Relaxed structures: TiSO5

Biaxial strain was applied to TiSO5 in the (001) plane. Positive strain is tensile. The atoms and the rest of the lattice relaxed, so that the only stress is the imposed one.

TiSO5 (Pnma), relaxed in PBEsol (VASP):
{"group": "Pnma", "cell": {"a": 11.111, "b": 5.255, "c": 6.588}, "sites": [["O", "4a", 0, 0, 0], ["O", "4c", 0.0898, 0.75, 0.3276], ["O", "4c", 0.2149, 0.25, 0.9769], ["O", "8d", 0.1265, 0.5182, 0.6374], ["S", "4c", 0.1548, 0.75, 0.524], ["Ti", "4c", 0.0569, 0.25, 0.8431]]}

TiSO5 (Pnma), -1.6% biaxial strain in the (001) plane, relaxed in PBEsol (VASP):
{"group": "Pnma", "cell": {"a": 10.932, "b": 5.171, "c": 6.689}, "sites": [["O", "4a", 0, 0, 0], ["O", "4c", 0.0921, 0.75, 0.3275], ["O", "4c", 0.2127, 0.25, 0.9801], ["O", "8d", 0.1252, 0.5154, 0.6351], ["S", "4c", 0.155, 0.75, 0.5235], ["Ti", "4c", 0.0556, 0.25, 0.8413]]}

TiSO5 (Pnma), -0.8% biaxial strain in the (001) plane, relaxed in PBEsol (VASP):
{"group": "Pnma", "cell": {"a": 11.021, "b": 5.213, "c": 6.639}, "sites": [["O", "4a", 0, 0, 0], ["O", "4c", 0.0909, 0.75, 0.3276], ["O", "4c", 0.2138, 0.25, 0.9785], ["O", "8d", 0.1259, 0.5168, 0.6363], ["S", "4c", 0.1549, 0.75, 0.5238], ["Ti", "4c", 0.0563, 0.25, 0.8422]]}

TiSO5 (Pnma), +0.8% biaxial strain in the (001) plane, relaxed in PBEsol (VASP):
{"group": "Pnma", "cell": {"a": 11.199, "b": 5.297, "c": 6.538}, "sites": [["O", "4a", 0, 0, 0], ["O", "4c", 0.0888, 0.75, 0.3276], ["O", "4c", 0.2158, 0.25, 0.9755], ["O", "8d", 0.1271, 0.5195, 0.6385], ["S", "4c", 0.1548, 0.75, 0.5243], ["Ti", "4c", 0.0574, 0.25, 0.8439]]}

TiSO5 (Pnma), +1.6% biaxial strain in the (001) plane, relaxed in PBEsol (VASP):
{"group": "Pnma", "cell": {"a": 11.288, "b": 5.339, "c": 6.488}, "sites": [["O", "4a", 0, 0, 0], ["O", "4c", 0.0878, 0.75, 0.3277], ["O", "4c", 0.2168, 0.25, 0.974], ["O", "8d", 0.1277, 0.5209, 0.6396], ["S", "4c", 0.1548, 0.75, 0.5246], ["Ti", "4c", 0.0578, 0.25, 0.8447]]}

TiSO5 (Pnma), +1.6% biaxial strain in the (001) plane, other dimensions held, relaxed in PBEsol (VASP):
{"group": "Pnma", "cell": {"a": 11.288, "b": 5.339, "c": 6.588}, "sites": [["O", "4a", 0, 0, 0], ["O", "4c", 0.0858, 0.75, 0.331], ["O", "4c", 0.2177, 0.25, 0.97], ["O", "8d", 0.128, 0.5212, 0.6387], ["S", "4c", 0.1542, 0.75, 0.5242], ["Ti", "4c", 0.0575, 0.25, 0.845]]}
